Relaxed structures: YIn

In YIn, every Y atom was replaced by Rh, Pd or La. Each began in the structure of YIn, and the atoms and the lattice relaxed within its symmetry.

LaIn (Pm-3m), held on the lattice of YIn, relaxed in PBEsol (VASP):
{"group": "Pm-3m", "cell": {"a": 3.705}, "sites": [["In", "1a", 0, 0, 0], ["La", "1b", 0.5, 0.5, 0.5]]}

LaIn (Pm-3m), held on the lattice of YIn, relaxed in LDA (GPAW):
{"group": "Pm-3m", "cell": {"a": 3.657}, "sites": [["In", "1a", 0, 0, 0], ["La", "1b", 0.5, 0.5, 0.5]]}
